Relaxed structures: Zr2V3W

The amount of Nb in Zr2V3W was varied, by putting it in place of one Zr atom in cells of 24 and 12 atoms. In each cell the atoms and the lattice relaxed.

Zr2V3W (R-3m), relaxed in PBEsol:
{"group": "R-3m", "cell": {"a": 5.243, "c": 12.467}, "sites": [["V", "9d", 0, 0.5, 0.5], ["W", "3a", 0, 0, 0], ["Zr", "6c", 0, 0, 0.3748]]}

Zr2V3W (R-3m), relaxed in r2SCAN+D3(BJ)-ATM:
{"group": "R-3m", "cell": {"a": 5.31, "c": 12.375}, "sites": [["V", "9d", 0, 0.5, 0.5], ["W", "3a", 0, 0, 0], ["Zr", "6c", 0, 0, 0.3745]]}

Zr2V3W (R-3m), relaxed in HSE06:
{"group": "R-3m", "cell": {"a": 5.359, "c": 12.148}, "sites": [["V", "9d", 0, 0.5, 0.5], ["W", "3a", 0, 0, 0], ["Zr", "6c", 0, 0, 0.3736]]}

Zr2V3W (R-3m), relaxed in HSE12s:
{"group": "R-3m", "cell": {"a": 5.271, "c": 12.486}, "sites": [["V", "9d", 0, 0.5, 0.5], ["W", "3a", 0, 0, 0], ["Zr", "6c", 0, 0, 0.3749]]}

Nb substituting for Zr in Zr2V3W (R-3m), 12.5% Nb, relaxed in r2SCAN:
{"group": "R3m", "cell": {"a": 10.595, "c": 12.437}, "sites": [["Nb", "3a", 0, 0, 0.3741], ["V", "9b", 0.0825, 0.1651, 0.1691], ["V", "9b", 0.1676, 0.0838, 0.8327], ["V", "18c", 0.0875, 0.4195, 0.166], ["W", "3a", 0, 0, 0.9999], ["W", "9b", 0.0019, 0.501, 0.0001], ["Zr", "3a", 0, 0, 0.624], ["Zr", "9b", 0.0002, 0.5001, 0.3746], ["Zr", "9b", 0.1675, 0.3349, 0.9589]]}

Nb substituting for Zr in Zr2V3W (R-3m), 12.5% Nb, relaxed in PBEsol:
{"group": "R3m", "cell": {"a": 10.434, "c": 12.477}, "sites": [["Nb", "3a", 0, 0, 0.3747], ["V", "9b", 0.0826, 0.1651, 0.1686], ["V", "9b", 0.1673, 0.0836, 0.8329], ["V", "18c", 0.0869, 0.4191, 0.166], ["W", "3a", 0, 0, 0], ["W", "9b", 0.002, 0.501, 0.0001], ["Zr", "3a", 0, 0, 0.6237], ["Zr", "9b", 0.0002, 0.5001, 0.3749], ["Zr", "9b", 0.1675, 0.335, 0.9587]]}

Nb substituting for Zr in Zr2V3W (R-3m), 12.5% Nb, relaxed in r2SCAN+D3(BJ)-ATM:
{"group": "R3m", "cell": {"a": 10.55, "c": 12.415}, "sites": [["Nb", "3a", 0, 0, 0.3742], ["V", "9b", 0.0825, 0.1651, 0.169], ["V", "9b", 0.1676, 0.0838, 0.8327], ["V", "18c", 0.0873, 0.4194, 0.166], ["W", "3a", 0, 0, 0.9998], ["W", "9b", 0.002, 0.501, 0.0001], ["Zr", "3a", 0, 0, 0.624], ["Zr", "9b", 0.0002, 0.5001, 0.3747], ["Zr", "9b", 0.1674, 0.3349, 0.9588]]}

Nb substituting for Zr in Zr2V3W (R-3m), 12.5% Nb, relaxed in HSE06:
{"group": "R3m", "cell": {"a": 10.638, "c": 12.205}, "sites": [["Nb", "3a", 0, 0, 0.3728], ["V", "9b", 0.0828, 0.1655, 0.1699], ["V", "9b", 0.169, 0.0845, 0.8322], ["V", "18c", 0.0894, 0.4213, 0.1662], ["W", "3a", 0, 0, 0.9994], ["W", "9b", 0.002, 0.501, 0.0002], ["Zr", "3a", 0, 0, 0.6252], ["Zr", "9b", 0.0002, 0.5001, 0.3739], ["Zr", "9b", 0.1674, 0.3349, 0.959]]}

Nb substituting for Zr in Zr2V3W (R-3m), 12.5% Nb, relaxed in HSE12s:
{"group": "R3m", "cell": {"a": 10.45, "c": 12.572}, "sites": [["Nb", "3a", 0, 0, 0.3751], ["V", "9b", 0.0825, 0.1651, 0.1687], ["V", "9b", 0.168, 0.084, 0.8326], ["V", "18c", 0.0876, 0.4192, 0.1661], ["W", "3a", 0, 0, 0.9993], ["W", "9b", 0.0026, 0.5013, 0.0003], ["Zr", "3a", 0, 0, 0.6239], ["Zr", "9b", 0.0002, 0.5001, 0.3753], ["Zr", "9b", 0.1676, 0.3353, 0.9582]]}

Nb substituting for Zr in Zr2V3W (R-3m), 25% Nb, relaxed in r2SCAN:
12
Lattice="-5.2535 0 0 2.6268 -4.5497 0 -2.6268 -1.5166 8.3428" pbc="T T T"
Zr -2.627 -1.517 0.522
V -3.929 -3.798 2.128
V -1.324 -3.798 2.128
V -5.254 -1.504 2.128
Zr -2.627 -1.517 3.671
W -5.254 -3.033 4.178
Nb -2.627 -4.55 4.676
V 0 -4.563 6.223
V -3.929 -2.268 6.223
V -1.325 -2.268 6.223
Zr -2.627 -4.55 7.785
W -2.627 -1.517 8.342

Nb substituting for Zr in Zr2V3W (R-3m), 25% Nb, relaxed in PBEsol:
12
Lattice="-5.1865 0 0 2.5932 -4.4916 0 -2.5932 -1.4972 8.3388" pbc="T T T"
Zr -2.593 -1.497 0.524
V -3.881 -3.748 2.121
V -1.305 -3.748 2.121
V -5.186 -1.487 2.121
Zr -2.593 -1.497 3.669
W -5.186 -2.994 4.177
Nb -2.593 -4.492 4.681
V 0 -4.502 6.224
V -3.881 -2.241 6.224
V -1.305 -2.241 6.224
Zr -2.593 -4.492 7.782
W -2.593 -1.497 8.336

Nb substituting for Zr in Zr2V3W (R-3m), 25% Nb, relaxed in r2SCAN+D3(BJ)-ATM:
12
Lattice="-5.2329 0 0 2.6165 -4.5318 0 -2.6165 -1.5106 8.3258" pbc="T T T"
Zr -2.616 -1.511 0.522
V -3.914 -3.783 2.123
V -1.319 -3.783 2.123
V -5.233 -1.499 2.123
Zr -2.616 -1.511 3.662
W -5.233 -3.021 4.17
Nb -2.616 -4.532 4.669
V 0 -4.545 6.211
V -3.914 -2.26 6.211
V -1.319 -2.26 6.211
Zr -2.616 -4.532 7.77
W -2.616 -1.511 8.325

Nb substituting for Zr in Zr2V3W (R-3m), 25% Nb, relaxed in HSE06:
12
Lattice="-5.237 0 0 2.6185 -4.5354 0 -2.6185 -1.5118 8.2889" pbc="T T T"
W 0 0 0.001
Zr -2.619 -1.512 0.52
V -3.911 -3.789 2.125
V -1.326 -3.789 2.125
V -5.237 -1.493 2.125
Zr -2.619 -1.512 3.642
W -5.237 -3.024 4.152
Nb -2.619 -4.535 4.638
V 0 -4.559 6.175
V -3.907 -2.256 6.175
V -1.33 -2.256 6.175
Zr -2.619 -4.535 7.734

Nb substituting for Zr in Zr2V3W (R-3m), 25% Nb, relaxed in HSE12s:
12
Lattice="-5.1756 0 0 2.5878 -4.4822 0 -2.5878 -1.4941 8.457" pbc="T T T"
Zr -2.588 -1.494 0.536
V -3.866 -3.744 2.166
V -1.309 -3.744 2.166
V -5.176 -1.476 2.166
Zr -2.588 -1.494 3.712
W -5.176 -2.988 4.235
Nb -2.588 -4.482 4.759
V 0 -4.506 6.295
V -3.861 -2.229 6.295
V -1.314 -2.229 6.295
Zr -2.588 -4.482 7.892
W -2.588 -1.494 8.454
